Computed properties of MnReS4 (P-1)

The starting structure is that of ReSe2 (P-1), with Se replaced by S and half of the Re replaced by Mn in one ordered arrangement.

Method
We optimised the atoms and lattice with plane-wave PBE+D3(BJ) in GPAW, keeping the symmetry. For comparison we relaxed it with the machine-learned potential MACE-MPA-0+D3(BJ).

Computing times, on virtual CPUs of a shared server
Method | k-points | One run
PBE+D3(BJ) (GPAW) | 5×5×4 | 2.6 min on 8 CPUs
MACE-MPA-0+D3(BJ) | n/a | under 1 s on 1 CPU
One run is the wall time to compute the 12-atom cell from scratch, at fixed geometry with those k-points, plus any analysis of its bands, orbitals and charges, which differs between methods.

The properties listed below are for a state with no moment on Mn. Spin-orbit coupling is left out of the properties listed below, though the crystal holds Re. The formation energy's elemental references include antiferromagnetic fcc Mn and the S8 molecule.

Structure
data_MnReS4
_symmetry_space_group_name_H-M 'P-1'
_symmetry_Int_Tables_number 2
_cell_length_a 6.175
_cell_length_b 6.216
_cell_length_c 6.332
_cell_angle_alpha 119.08
_cell_angle_beta 91.9
_cell_angle_gamma 104.68
loop_
_atom_site_label
_atom_site_fract_x
_atom_site_fract_y
_atom_site_fract_z
S1 0.2179 0.2637 0.3896
S2 0.2358 0.7118 0.3378
S3 0.7251 0.2337 0.1162
S4 0.3088 0.2649 0.8739
Mn1 0.4963 0.4864 0.2879
Re1 0.4905 0.055 0.3106

Properties
Band gap (eV): PBE+D3(BJ) gives 0.66
Formation energy (eV/atom): PBE+D3(BJ) gives −0.676, MACE-MPA-0+D3(BJ) gives −0.617
Volume per atom (Å³): PBE+D3(BJ) gives 16.83, MACE-MPA-0+D3(BJ) gives 17.51
Bulk modulus (GPa): MACE-MPA-0+D3(BJ) gives 58

In PBE+D3(BJ) the valence edge is mainly S p and Mn d; the conduction edge is mainly Mn d.

Stability
At 0 K, MACE-MPA-0+D3(BJ) finds no imaginary vibration at the zone centre.